Relaxed structures: Zr4AgCu

A uniaxial stress strained Zr4AgCu along [010]. Positive strain is tensile. Indices refer to the conventional cell of the ordered crystal (C2/m). On the tetragonal axes of the simpler crystal in which Cu and Ag aren't told apart, [010] is of the type <100>. The atoms and the rest of the lattice relaxed, so that the only stress is the imposed one.

Zr4AgCu (C2/m), +0.75% uniaxial strain along [010], relaxed in r2SCAN (VASP):
{"group": "C2/m", "cell": {"a": 11.902, "b": 3.273, "c": 6.526, "beta": 105.78}, "sites": [["Ag", "2a", 0, 0, 0], ["Cu", "2c", 0, 0, 0.5], ["Zr", "4i", 0.156, 0.5, 0.3363], ["Zr", "4i", 0.16, 0.5, 0.8227]]}

Zr4AgCu (C2/m), +0.75% uniaxial strain along [010], relaxed in PBEsol (VASP):
{"group": "C2/m", "cell": {"a": 11.751, "b": 3.24, "c": 6.462, "beta": 105.84}, "sites": [["Ag", "2a", 0, 0, 0], ["Cu", "2c", 0, 0, 0.5], ["Zr", "4i", 0.1556, 0.5, 0.3364], ["Zr", "4i", 0.1598, 0.5, 0.8223]]}

Zr4AgCu (C2/m), +1.5% uniaxial strain along [010], relaxed in r2SCAN (VASP):
{"group": "C2/m", "cell": {"a": 11.85, "b": 3.298, "c": 6.524, "beta": 105.85}, "sites": [["Ag", "2a", 0, 0, 0], ["Cu", "2c", 0, 0, 0.5], ["Zr", "4i", 0.156, 0.5, 0.3362], ["Zr", "4i", 0.1599, 0.5, 0.8228]]}

Zr4AgCu (C2/m), +1.5% uniaxial strain along [010], relaxed in PBEsol (VASP):
{"group": "C2/m", "cell": {"a": 11.695, "b": 3.264, "c": 6.462, "beta": 105.92}, "sites": [["Ag", "2a", 0, 0, 0], ["Cu", "2c", 0, 0, 0.5], ["Zr", "4i", 0.1555, 0.5, 0.3364], ["Zr", "4i", 0.1598, 0.5, 0.8223]]}

Zr4AgCu (C2/m), +2.25% uniaxial strain along [010], relaxed in r2SCAN (VASP):
{"group": "C2/m", "cell": {"a": 11.799, "b": 3.322, "c": 6.521, "beta": 105.91}, "sites": [["Ag", "2a", 0, 0, 0], ["Cu", "2c", 0, 0, 0.5], ["Zr", "4i", 0.156, 0.5, 0.3362], ["Zr", "4i", 0.1599, 0.5, 0.8228]]}

Zr4AgCu (C2/m), +2.25% uniaxial strain along [010], relaxed in PBEsol (VASP):
{"group": "C2/m", "cell": {"a": 11.641, "b": 3.288, "c": 6.461, "beta": 105.99}, "sites": [["Ag", "2a", 0, 0, 0], ["Cu", "2c", 0, 0, 0.5], ["Zr", "4i", 0.1554, 0.5, 0.3363], ["Zr", "4i", 0.1597, 0.5, 0.8223]]}

Zr4AgCu (C2/m), +2.25% uniaxial strain along [010], other dimensions held, relaxed in r2SCAN (VASP):
{"group": "C2/m", "cell": {"a": 11.955, "b": 3.322, "c": 6.528, "beta": 105.71}, "sites": [["Ag", "2a", 0, 0, 0], ["Cu", "2c", 0, 0, 0.5], ["Zr", "4i", 0.1564, 0.5, 0.336], ["Zr", "4i", 0.16, 0.5, 0.8232]]}

Zr4AgCu (C2/m), +2.25% uniaxial strain along [010], other dimensions held, relaxed in PBEsol (VASP):
{"group": "C2/m", "cell": {"a": 11.811, "b": 3.288, "c": 6.461, "beta": 105.75}, "sites": [["Ag", "2a", 0, 0, 0], ["Cu", "2c", 0, 0, 0.5], ["Zr", "4i", 0.1559, 0.5, 0.3361], ["Zr", "4i", 0.1598, 0.5, 0.8227]]}
